Computed properties of Fe3Co4Ga2 (P-3m1)

Fe3Co4Ga2 was derived from Fe3Co4Ge2 (P-3m1) by replacing Ge by Ga.

Our DFT code relaxed the cell in PBEsol, with our DFT code's soft PAW datasets, plane waves to 420 eV, Gaussian smearing of 0.1 eV. That geometry also served for r2SCAN (GPAW). A copy was also relaxed with the hybrid HSE06 (our DFT code) and the machine-learned potential SevenNet-l3i5.

Computing times, on virtual CPUs of a shared AMD EPYC server
Method | k-points | One run
PBEsol (our DFT code) | 9×9×4 | 60 s on 1 CPU
r2SCAN (GPAW) | 9×9×4 | not given
HISS (our DFT code) | 9×9×4 | 1.9 min on 12 CPUs
HSE06 (our DFT code) | 9×9×4 | 3 min on 12 CPUs
SevenNet-l3i5 | n/a | 1 s on 1 CPU
PBEsol+DMFT (w2dynamics) | 14×14×6 | not given
One run is the wall time to compute the 9-atom cell from scratch, at fixed geometry with those k-points, plus any analysis of its bands, orbitals and charges, which differs between methods. DMFT's k-points and times are for primitive cells, which can have fewer atoms, and one run covers its bands and all the iterations of its loop.

HSE06 tends to make a metal's bands too wide and its moments too large, so a GGA is often nearer to measurement. The density of states is a broadened average over interpolated bands, and can be 20% or more from the value at the Fermi level itself. Bulk Fe3Co4Ga2 was computed with parallel spins. At its relaxed geometry under PBEsol, the lower of two antiparallel starts ends about 60 meV per magnetic atom higher, and no other order was tried.

Property | Method and value
Formation energy (eV/atom) | PBEsol gives −0.193, HSE06 gives −0.335, SevenNet-l3i5 gives −0.214
Spin moment per atom (μB) | PBEsol gives 1.41, HSE06 gives 1.74, r2SCAN gives 1.51
Volume per atom (Å³) | PBEsol gives 11.21, HSE06 gives 12.18, SevenNet-l3i5 gives 11.72
Bulk modulus (GPa) | SevenNet-l3i5 gives 154
Density of states at E_F (states/eV per atom) | PBEsol gives 0.49, HSE06 gives 0.26, r2SCAN gives 0.30

It has no band gap in PBEsol, and the states at the Fermi level are mainly Co d and Fe d. It has none in HISS or HSE06 either. Dynamical mean-field theory (PBEsol+DMFT in w2dynamics; U = 7.3 eV and J = 0.88 eV on Co d; U = 6.6 eV and J = 0.82 eV on Fe d) describes the paramagnet at 600 K. Such results depend on U and J. The paramagnet is a bad metal, in which d electrons of Fe scatter too strongly to form quasiparticles, so it has no mass enhancement. It has unscreened d moments of up to 2.5 μB.

At 0 K, SevenNet-l3i5 finds no imaginary vibration in a supercell of 36 atoms.

data_Fe3Co4Ga2
_symmetry_space_group_name_H-M 'P-3m1'
_symmetry_Int_Tables_number 164
_cell_length_a 3.972
_cell_length_b 3.972
_cell_length_c 7.383
_cell_angle_alpha 90
_cell_angle_beta 90
_cell_angle_gamma 120
loop_
_atom_site_label
_atom_site_fract_x
_atom_site_fract_y
_atom_site_fract_z
Fe1 0 0 0
Fe2 0.3333 0.6667 0.4391
Co1 0 0 0.3353
Co2 0.3333 0.6667 0.1084
Ga1 0.6667 0.3333 0.2228